NiCuIn (P3m1)

NiCuIn was derived from NiCuAl (P3m1; itself made from Cu by substitution) by replacing Al by In.

Structure relaxed by PBEsol in the program GPAW. Relaxed separately: the machine-learned potential PET-OMat-S.

Computing times, on virtual CPUs of a shared server
Method | k-points | One run
PBEsol (GPAW) | 16×16×6 | 95 s on 4 CPUs
r2SCAN (VASP) | 16×16×6 | not given
PET-OMat-S | n/a | under 1 s on 1 CPU
One run is the wall time to compute the 3-atom cell from scratch, at fixed geometry with those k-points, plus any analysis of its bands, orbitals and charges, which differs between methods.

A machine-learned potential finds that this structure, once disturbed, distorts and gains at least 229 meV per atom. The density of states is a broadened average over interpolated bands, and can be 20% or more from the value at the Fermi level itself. The properties listed below are for a state with no moment on Ni.

Trigonal, P3m1 (No. 156), with a = 2.910 Å, c = 5.991 Å
In 1b (1/3, 2/3, 0.342)
Ni 1c (2/3, 1/3, 0.680)
Cu 1a (0, 0, 0.978)

Property | Method and value
Formation energy (eV/atom) | PBEsol gives 0.232, PET-OMat-S gives 0.247
Volume per atom (Å³) | PBEsol gives 14.65, PET-OMat-S gives 15.47
Bulk modulus (GPa) | PET-OMat-S gives 95
Density of states within 0.4 eV of E_F (states/eV per atom) | PBEsol gives 0.63

It has no band gap in PBEsol.

A sample of this composition has been made, with a cell that fits P63/mmc (Kalyana Raman et al., 1964).

At 0 K, PET-OMat-S finds it unstable, with imaginary vibration in a supercell of 12 atoms (down to 69i cm⁻¹). In PBEsol it is unstable against its elements.